Relaxed structures: CdCl2

In a sheet of CdCl2, every Cd atom was replaced by Mg, Hg or Pb. Each began in the structure of CdCl2, and the atoms and the in-plane lattice relaxed within its symmetry.

A sheet of HgCl2, unstable to distortion according to a learned potential, relaxed in PBEsol (VASP):
3
Lattice="3.8976 0 0 -1.9488 3.3754 0 0 0 15.9524" pbc="T T F"
Cl 1.949 1.125 6.526
Hg 0 0 7.976
Cl 0 2.25 9.426

A sheet of HgCl2, held on the lattice of CdCl2, relaxed in PBEsol (VASP):
3
Lattice="3.815 0 0 -1.9075 3.3039 0 0 0 16.0319" pbc="T T F"
Cl 1.908 1.101 6.516
Hg 0 0 8.016
Cl 0 2.203 9.516
